Relaxed structures: Ni

In pure Ni, one Ni atom in 27 was replaced by Cr, Nb or Re. All runs used one cell of 27 atoms, in which the atoms and the lattice relaxed.

Ni (Fm-3m), spin-polarized, relaxed in r2SCAN+rVV10:
{"group": "Fm-3m", "cell": {"a": 3.464}, "sites": [["Ni", "4a", 0, 0, 0]]}

Cr substituting for Ni in Ni (Fm-3m), 1 in 27, spin-polarized, relaxed in r2SCAN:
{"group": "Fm-3m", "cell": {"a": 10.461}, "sites": [["Cr", "4a", 0, 0, 0], ["Ni", "24e", 0, 0, 0.3332], ["Ni", "32f", 0.1668, 0.1668, 0.3332], ["Ni", "48h", 0, 0.167, 0.167]]}

Cr substituting for Ni in Ni (Fm-3m), 1 in 27, spin-polarized, relaxed in PBEsol (doubtful):
{"group": "Fm-3m", "cell": {"a": 10.391}, "sites": [["Cr", "4a", 0, 0, 0], ["Ni", "24e", 0, 0, 0.3336], ["Ni", "32f", 0.1667, 0.1667, 0.3333], ["Ni", "48h", 0, 0.1656, 0.1656]]}

Cr substituting for Ni in Ni (Fm-3m), 1 in 27, spin-polarized, relaxed in r2SCAN+rVV10:
{"group": "Fm-3m", "cell": {"a": 10.423}, "sites": [["Cr", "4a", 0, 0, 0], ["Ni", "24e", 0, 0, 0.3332], ["Ni", "32f", 0.1668, 0.1668, 0.3332], ["Ni", "48h", 0, 0.1669, 0.1669]]}

Nb substituting for Ni in Ni (Fm-3m), 1 in 27, spin-polarized, relaxed in r2SCAN:
{"group": "Fm-3m", "cell": {"a": 10.515}, "sites": [["Nb", "4a", 0, 0, 0], ["Ni", "24e", 0, 0, 0.3337], ["Ni", "32f", 0.1667, 0.1667, 0.3333], ["Ni", "48h", 0, 0.1684, 0.1684]]}

Nb substituting for Ni in Ni (Fm-3m), 1 in 27, spin-polarized, relaxed in PBEsol:
{"group": "Fm-3m", "cell": {"a": 10.465}, "sites": [["Nb", "4a", 0, 0, 0], ["Ni", "24e", 0, 0, 0.3331], ["Ni", "32f", 0.1668, 0.1668, 0.3332], ["Ni", "48h", 0, 0.1683, 0.1683]]}

Nb substituting for Ni in Ni (Fm-3m), 1 in 27, spin-polarized, relaxed in r2SCAN+rVV10:
{"group": "Fm-3m", "cell": {"a": 10.479}, "sites": [["Nb", "4a", 0, 0, 0], ["Ni", "24e", 0, 0, 0.3336], ["Ni", "32f", 0.1667, 0.1667, 0.3333], ["Ni", "48h", 0, 0.1684, 0.1684]]}

Re substituting for Ni in Ni (Fm-3m), 1 in 27, spin-polarized, relaxed in r2SCAN:
{"group": "Fm-3m", "cell": {"a": 10.479}, "sites": [["Ni", "24e", 0, 0, 0.3348], ["Ni", "32f", 0.1667, 0.1667, 0.3333], ["Ni", "48h", 0, 0.1669, 0.1669], ["Re", "4a", 0, 0, 0]]}

Re substituting for Ni in Ni (Fm-3m), 1 in 27, spin-polarized, relaxed in PBEsol:
{"group": "Fm-3m", "cell": {"a": 10.436}, "sites": [["Ni", "24e", 0, 0, 0.3343], ["Ni", "32f", 0.1668, 0.1668, 0.3332], ["Ni", "48h", 0, 0.1668, 0.1668], ["Re", "4a", 0, 0, 0]]}

Re substituting for Ni in Ni (Fm-3m), 1 in 27, spin-polarized, relaxed in r2SCAN+rVV10:
{"group": "Fm-3m", "cell": {"a": 10.444}, "sites": [["Ni", "24e", 0, 0, 0.3347], ["Ni", "32f", 0.1667, 0.1667, 0.3333], ["Ni", "48h", 0, 0.167, 0.167], ["Re", "4a", 0, 0, 0]]}
